Relaxed structures: PtMoTe4

In PtMoTe4, every Pt atom was replaced by Pd or Sn. Each began in the structure of PtMoTe4, and the atoms and the lattice relaxed within its symmetry.

PdMoTe4 (P-3m1), held on the lattice of PtMoTe4, relaxed in rev-vdW-DF2 (VASP):
{"group": "P-3m1", "cell": {"a": 3.881, "c": 11.764}, "sites": [["Mo", "1a", 0, 0, 0], ["Pd", "1b", 0, 0, 0.5], ["Te", "2d", "1/3", "2/3", 0.1406], ["Te", "2d", "1/3", "2/3", 0.6249]]}
